Relaxed structures: Ta2NbC3

Films of Ta2NbC3 with (10-10) faces were cut to different thicknesses. Each has the bulk's composition, and bare surfaces. Indices refer to the conventional cell of the ordered crystal (P-3m1). On the cubic axes of the simpler crystal in which Nb and Ta aren't told apart, (10-10) is of the type {211}. The in-plane lattice was held at the bulk's, and all atoms relaxed.

The (10-10) surface of Ta2NbC3 (P-3m1), 5.4 Å film, relaxed in r2SCAN (VASP):
12
Lattice="3.1609 0 0 0 7.7549 0 0 0 17.5353" pbc="T T F"
C 0 6.553 6.615
Ta 0 2.515 6.771
C 1.58 3.766 7.361
Nb 1.58 7.597 7.375
Ta 0 5.138 8.09
C 0 1.314 8.372
C 1.58 6.441 9.163
Ta 1.58 2.617 9.445
Nb 0 0.158 10.161
C 0 3.989 10.174
Ta 1.58 5.24 10.764
C 1.58 1.202 10.921

The (10-10) surface of Ta2NbC3 (P-3m1), 8.2 Å film, relaxed in r2SCAN (VASP):
18
Lattice="3.1609 0 0 0 7.7549 0 0 0 20.2564" pbc="T T F"
C 0 6.561 6.63
Ta 0 2.575 6.746
C 1.58 3.799 7.354
Nb 1.58 7.624 7.366
Ta 0 5.18 8.165
C 0 1.351 8.324
C 1.58 6.468 9.159
Ta 1.58 2.562 9.362
Nb 0 0 10.128
C 0 3.877 10.128
Ta 1.58 5.193 10.895
C 1.58 1.286 11.097
C 0 6.404 11.932
Ta 0 2.575 12.092
Nb 1.58 0.131 12.89
C 1.58 3.956 12.902
Ta 0 5.18 13.51
C 0 1.194 13.627

The (10-10) surface of Ta2NbC3 (P-3m1), 10.9 Å film, relaxed in r2SCAN (VASP):
24
Lattice="3.1609 0 0 0 7.7549 0 0 0 22.9776" pbc="T T F"
C 0 6.546 6.631
Ta 0 2.577 6.714
C 1.58 3.811 7.336
Nb 1.58 7.611 7.351
Ta 0 5.16 8.175
C 0 1.339 8.3
C 1.58 6.465 9.173
Ta 1.58 2.585 9.298
Nb 0 0.068 10.094
C 0 3.892 10.125
Ta 1.58 5.185 10.981
C 1.58 1.299 11.067
C 0 6.456 11.911
Ta 0 2.569 11.997
C 1.58 3.863 12.853
Nb 1.58 7.687 12.883
Ta 0 5.17 13.68
C 0 1.289 13.805
C 1.58 6.416 14.678
Ta 1.58 2.595 14.803
Nb 0 0.144 15.626
C 0 3.944 15.641
C 1.58 1.209 16.347
Ta 1.58 5.178 16.264
